Tetragonal Au3In3N2Sb2 from first principles

Au3In3N2Sb2 was built from Cu3In3N2Bi2 (P4mm; itself made from Ca3NBi by substitution) by replacing Cu by Au, then replacing Bi by Sb.

We optimised the atoms and lattice with plane-wave PBEsol in VASP, keeping the symmetry. For comparison we relaxed it with the machine-learned potential PET-MAD-S 1.6.

Computing times, on virtual CPUs of a shared server
Method | k-points | One run
PBEsol (VASP) | 8×8×3 | 5 min on 1 CPU
r2SCAN (VASP) | 8×8×3 | 7.7 min on 2 CPUs
PET-MAD-S 1.6 | n/a | under 1 s on 1 CPU
One run is the wall time to compute the 10-atom cell from scratch, at fixed geometry with those k-points, plus any analysis of its bands, orbitals and charges, which differs between methods.

A machine-learned potential finds that this structure, once disturbed, distorts and gains at least 150 meV per atom. The density of states is a broadened average over interpolated bands, and can be 20% or more from the value at the Fermi level itself.

data_Au3In3N2Sb2
_symmetry_space_group_name_H-M 'P4mm'
_symmetry_Int_Tables_number 99
_cell_length_a 4.303
_cell_length_b 4.303
_cell_length_c 10.867
_cell_angle_alpha 90
_cell_angle_beta 90
_cell_angle_gamma 90
loop_
_atom_site_label
_atom_site_fract_x
_atom_site_fract_y
_atom_site_fract_z
N1 0.5 0.5 0.3195
N2 0.5 0.5 0.7053
Au1 0 0.5 0.7362
Au2 0.5 0.5 0.5108
In1 0 0.5 0.2506
In2 0.5 0.5 0.9401
Sb1 0 0 0.0546
Sb2 0 0 0.4963

At 0 K, PET-MAD-S 1.6 finds it unstable, with imaginary vibration in a supercell of 40 atoms (down to 62i cm⁻¹). In PBEsol it is unstable against its elements.

Property | PBEsol | PET-MAD-S 1.6
Formation energy (eV/atom) | 0.464 | 0.478
Volume per atom (Å³) | 20.13 | 20.71
Density of states at E_F (states/eV per atom) | 0.41 | n/a

It has no band gap in PBEsol.